Relaxed structures: CeIr2Ge2

Films of CeIr2Ge2 with (100) faces were cut to different thicknesses. Each has the bulk's composition, and bare surfaces. The in-plane lattice was held at the bulk's, and all atoms relaxed.

CeIr2Ge2 (P4/nmm), spin-polarized, relaxed in PBEsol (VASP):
{"group": "P4/nmm", "origin": 2, "cell": {"a": 4.205, "c": 10.059}, "sites": [["Ce", "2c", 0.25, 0.25, 0.7452], ["Ge", "2b", 0.25, 0.75, 0.5], ["Ge", "2c", 0.25, 0.25, 0.1319], ["Ir", "2a", 0.25, 0.75, 0], ["Ir", "2c", 0.25, 0.25, 0.3716]]}

The (100) surface of CeIr2Ge2 (P4/nmm), 4.2 Å film, spin-polarized, relaxed in PBEsol (VASP):
10
Lattice="4.2051 0 0 0 10.0593 0 0 0 15.1025" pbc="T T F"
Ge 0 1.194 6.112
Ce 0 8.159 6.402
Ir 2.103 10.056 6.627
Ge 2.103 4.432 6.786
Ir 0 3.305 7.436
Ir 2.103 6.755 7.666
Ge 0 5.628 8.316
Ir 0 0.004 8.476
Ce 2.103 1.9 8.701
Ge 2.103 8.866 8.99

The (100) surface of CeIr2Ge2 (P4/nmm), 6.3 Å film, spin-polarized, relaxed in PBEsol (VASP):
15
Lattice="4.2051 0 0 0 10.0593 0 0 0 17.205" pbc="T T F"
Ge 0 1.181 6.276
Ge 2.103 5.002 6.392
Ir 0 3.666 6.587
Ce 0 7.732 6.63
Ir 2.103 0.059 6.682
Ce 2.103 2.52 8.603
Ge 0 5.043 8.603
Ir 2.103 6.324 8.603
Ge 2.103 8.714 8.603
Ir 0 10.006 8.603
Ir 2.103 0.059 10.523
Ir 0 3.666 10.618
Ce 0 7.732 10.575
Ge 2.103 5.002 10.813
Ge 0 1.181 10.929

The (100) surface of CeIr2Ge2 (P4/nmm), 8.4 Å film, spin-polarized, relaxed in PBEsol (VASP):
20
Lattice="4.2051 0 0 0 10.0593 0 0 0 19.3075" pbc="T T F"
Ge 0 0.884 6.254
Ge 2.103 4.868 6.29
Ir 0 3.445 6.444
Ce 0 7.621 6.794
Ir 2.103 9.834 6.804
Ce 2.103 2.37 8.247
Ge 0 4.841 8.491
Ir 2.103 6.145 8.502
Ir 0 9.88 8.662
Ge 2.103 8.545 8.887
Ge 0 1.514 10.421
Ir 2.103 0.179 10.645
Ir 0 3.914 10.805
Ge 2.103 5.218 10.816
Ce 0 7.689 11.061
Ir 0 0.226 12.503
Ce 2.103 2.438 12.513
Ir 2.103 6.615 12.864
Ge 0 5.192 13.018
Ge 2.103 9.175 13.053
